Relaxed structures: Sc5GeSe5

One point defect at a time was put into Sc5GeSe5: Ge-on-Sc antisite (site 3 of 3); Se vacancy (site 1 of 3); Sc interstitial. The perfect cell has 33 atoms. Its lattice was held, and the atoms relaxed.

Sc5GeSe5 (P-1), relaxed in r2SCAN:
{"group": "P-1", "cell": {"a": 5.454, "b": 6.687, "c": 7.695, "alpha": 73.24, "beta": 90.0, "gamma": 65.93}, "sites": [["Ge", "1d", 0.5, 0, 0], ["Sc", "1a", 0, 0, 0], ["Sc", "2i", 0.3385, 0.3232, 0.6697], ["Sc", "2i", 0.3404, 0.3189, 0.1706], ["Se", "1f", 0.5, 0, 0.5], ["Se", "2i", 0.1698, 0.6606, 0.8364], ["Se", "2i", 0.1699, 0.6602, 0.3341]]}

Sc5GeSe5 (started in P-1), relaxed in PBEsol (doubtful: it relaxed to a cell whose proportions differ from the given one's by over 8%):
{"group": "C2/m", "cell": {"a": 12.026, "b": 5.392, "c": 7.589, "beta": 108.37}, "sites": [["Ge", "2b", 0, 0.5, 0], ["Sc", "2a", 0, 0, 0], ["Sc", "4i", 0.1619, 0.5, 0.8298], ["Sc", "4i", 0.1631, 0.5, 0.3319], ["Se", "2d", 0, 0.5, 0.5], ["Se", "4i", 0.1667, 0, 0.3359], ["Se", "4i", 0.1674, 0, 0.8325]]}

A neutral Ge-on-Sc antisite (site 3 of 3) in Sc5GeSe5 (P-1), 33-atom cell, relaxed in r2SCAN:
33
Lattice="3.6808 -2.7268 7.2979 -2.4249 5.4536 7.3025 -6.1057 -8.1804 0.0047" pbc="T T T"
Sc -6.096 -8.178 0.031
Sc -2.368 -2.72 1.246
Sc -4.944 -5.486 2.421
Se -4.94 -8.181 2.487
Se -1.222 -2.748 3.656
Sc -3.596 -8.183 4.864
Se -3.696 -5.458 4.862
Sc -3.608 -2.733 4.873
Se -3.676 0 4.873
Sc -0.058 -2.725 6.048
Sc -6.165 -5.448 6.065
Se 0.043 -5.446 6.107
Se -6.067 -2.731 6.086
Se 0.038 -0.005 6.11
Ge -2.427 -8.19 7.297
Sc -2.43 -5.479 7.299
Ge -2.406 -2.728 7.295
Sc -2.426 0.023 7.313
Ge -2.425 2.737 7.304
Se -4.904 -5.477 8.483
Ge -4.637 -2.731 8.452
Se 1.196 -2.726 8.49
Se -4.899 0.024 8.496
Sc 1.313 -0.007 8.546
Se -1.164 -5.46 9.731
Se -1.163 0.008 9.746
Sc -1.256 2.759 9.719
Sc -1.264 -2.725 9.751
Se -3.616 -2.717 10.995
Se 2.456 0.016 10.953
Sc 0.082 0.008 12.188
Se -0.014 2.73 12.168
Sc -2.468 -2.734 13.377

A neutral Ge-on-Sc antisite (site 3 of 3) in Sc5GeSe5 (P-1), 33-atom cell, relaxed in PBEsol (doubtful: it relaxed to a cell whose proportions differ from the given one's by over 8%):
33
Lattice="3.6262 -2.6959 7.2005 -2.387 5.3918 7.2042 -6.0132 -8.0878 0.0037" pbc="T T T"
Sc 0.001 0.001 0.018
Sc -2.359 -2.687 1.226
Se -4.868 -8.088 2.449
Sc -4.858 -5.411 2.403
Se -1.201 -2.712 3.605
Sc -3.56 -8.09 4.799
Se -3.597 -5.395 4.782
Sc -3.564 -2.701 4.795
Se -3.579 0 4.794
Sc -6.045 -5.39 5.981
Se 0.025 -5.386 5.996
Se -5.99 -2.7 5.99
Sc -0.028 -2.695 5.972
Se 0.022 -0.004 5.998
Ge -2.389 -8.097 7.201
Sc -2.39 -5.414 7.198
Ge -2.369 -2.697 7.197
Sc -2.385 0.02 7.212
Ge -2.387 2.705 7.205
Se -4.814 -5.408 8.393
Ge -4.618 -2.699 8.356
Se 1.2 -2.695 8.407
Se -4.809 0.016 8.407
Sc 1.267 -0.009 8.429
Se -1.187 -5.396 9.613
Sc -1.225 -2.694 9.629
Se -1.185 0.007 9.626
Sc -1.226 2.716 9.601
Se -3.563 -2.688 10.844
Se 2.42 0.012 10.804
Sc 0.066 0.005 12.014
Se 0.031 2.698 11.99
Sc -2.402 -2.7 13.199

A neutral Se vacancy (site 1 of 3) in Sc5GeSe5 (P-1), 33-atom cell, relaxed in r2SCAN:
{"group": "P-1", "cell": {"a": 8.616, "b": 9.431, "c": 10.208, "alpha": 71.99, "beta": 89.91, "gamma": 68.72}, "sites": [["Ge", "1d", 0.5, 0, 0], ["Ge", "2i", 0.1639, 0.3317, 0.3343], ["Sc", "1g", 0, 0.5, 0.5], ["Sc", "2i", 0.0639, 0.6086, 0.1179], ["Sc", "2i", 0.1164, 0.6972, 0.7404], ["Sc", "2i", 0.2288, 0.9417, 0.949], ["Sc", "2i", 0.2927, 0.0699, 0.5544], ["Sc", "2i", 0.3315, 0.1634, 0.1695], ["Sc", "2i", 0.3998, 0.2716, 0.7845], ["Sc", "2i", 0.4364, 0.3958, 0.3822], ["Se", "2i", 0.0502, 0.113, 0.1115], ["Se", "2i", 0.1152, 0.2191, 0.7221], ["Se", "2i", 0.2229, 0.4365, 0.9499], ["Se", "2i", 0.2796, 0.5553, 0.5597], ["Se", "2i", 0.333, 0.6665, 0.1657], ["Se", "2i", 0.3786, 0.7871, 0.7686], ["Se", "2i", 0.433, 0.8852, 0.3928]]}

A neutral Se vacancy (site 1 of 3) in Sc5GeSe5 (P-1), 33-atom cell, relaxed in PBEsol (doubtful: it relaxed to a cell whose proportions differ from the given one's by over 8%):
{"group": "P-1", "cell": {"a": 8.501, "b": 9.31, "c": 10.078, "alpha": 108.15, "beta": 90.02, "gamma": 111.25}, "sites": [["Ge", "1b", 0, 0, 0.5], ["Ge", "2i", 0.3362, 0.3312, 0.1653], ["Sc", "1e", 0.5, 0.5, 0], ["Sc", "2i", 0.0615, 0.395, 0.1168], ["Sc", "2i", 0.1025, 0.2737, 0.7181], ["Sc", "2i", 0.1684, 0.1632, 0.3301], ["Sc", "2i", 0.2038, 0.067, 0.9426], ["Sc", "2i", 0.2732, 0.9423, 0.5521], ["Sc", "2i", 0.3817, 0.6982, 0.7597], ["Sc", "2i", 0.4391, 0.6108, 0.3847], ["Se", "2i", 0.0716, 0.8845, 0.1079], ["Se", "2i", 0.1169, 0.7819, 0.7264], ["Se", "2i", 0.168, 0.6671, 0.3337], ["Se", "2i", 0.2228, 0.5595, 0.9438], ["Se", "2i", 0.2729, 0.4368, 0.549], ["Se", "2i", 0.3879, 0.2189, 0.7788], ["Se", "2i", 0.4476, 0.1092, 0.385]]}

A neutral Sc interstitial in Sc5GeSe5 (P-1), 33-atom cell, relaxed in r2SCAN:
34
Lattice="3.6808 -2.7268 7.2979 -2.4249 5.4536 7.3025 -6.1057 -8.1804 0.0047" pbc="T T T"
Sc 0 0 0
Sc -2.358 -2.705 1.208
Se -4.842 -8.175 2.445
Sc -4.973 -5.456 2.41
Sc -1.212 -5.454 3.651
Se -1.212 -2.721 3.652
Se -1.212 2.727 3.651
Sc -3.634 -8.214 4.932
Se -3.666 -5.455 4.858
Sc -3.633 -2.697 4.927
Se -3.696 0.006 4.86
Sc -6.189 -5.45 6.061
Se 0.03 -5.453 6.071
Se -6.086 -2.728 6.084
Sc -0.051 -2.702 6.103
Se 0.035 0.004 6.102
Ge -2.426 -8.179 7.303
Sc -2.436 -5.451 7.336
Ge -2.425 -2.727 7.303
Sc -2.414 -0.002 7.27
Ge -2.424 2.726 7.302
Se -4.885 -5.458 8.503
Sc -4.798 -2.751 8.502
Se 1.236 -2.725 8.521
Se -4.879 0 8.534
Sc 1.34 -0.003 8.544
Se -1.154 -5.46 9.745
Sc -1.217 -2.757 9.678
Se -1.184 0.001 9.747
Sc -1.216 2.761 9.673
Se -3.638 -2.733 10.953
Sc 0.124 0.002 12.195
Se -0.008 2.721 12.16
Sc -2.491 -2.749 13.397

A neutral Sc interstitial in Sc5GeSe5 (P-1), 33-atom cell, relaxed in PBEsol (doubtful: it relaxed to a cell whose proportions differ from the given one's by over 8%):
34
Lattice="3.6262 -2.6959 7.2005 -2.387 5.3918 7.2042 -6.0132 -8.0878 0.0037" pbc="T T T"
Sc 0 0 0
Sc -2.354 -2.681 1.206
Se -4.81 -8.083 2.423
Sc -4.876 -5.393 2.388
Sc -1.194 -5.392 3.602
Se -1.191 -2.665 3.609
Se -1.194 2.696 3.602
Sc -3.585 -8.114 4.844
Se -3.608 -5.393 4.799
Sc -3.585 -2.673 4.843
Se -3.593 0.004 4.779
Sc -6.072 -5.388 5.987
Se 0.03 -5.391 5.993
Se -6.013 -2.696 5.971
Sc -0.019 -2.68 6.022
Se 0.017 0.002 5.991
Ge -2.383 -8.086 7.199
Sc -2.393 -5.389 7.229
Ge -2.387 -2.696 7.204
Sc -2.381 -0.003 7.18
Ge -2.391 2.694 7.209
Se -4.791 -5.394 8.418
Sc -4.756 -2.712 8.387
Se 1.239 -2.695 8.438
Se -4.804 -0.001 8.415
Sc 1.298 -0.004 8.421
Se -1.182 -5.396 9.63
Sc -1.189 -2.719 9.565
Se -1.166 0.002 9.61
Sc -1.189 2.722 9.564
Se -3.583 -2.727 10.8
Sc 0.102 0.002 12.02
Se 0.036 2.691 11.985
Sc -2.42 -2.711 13.202
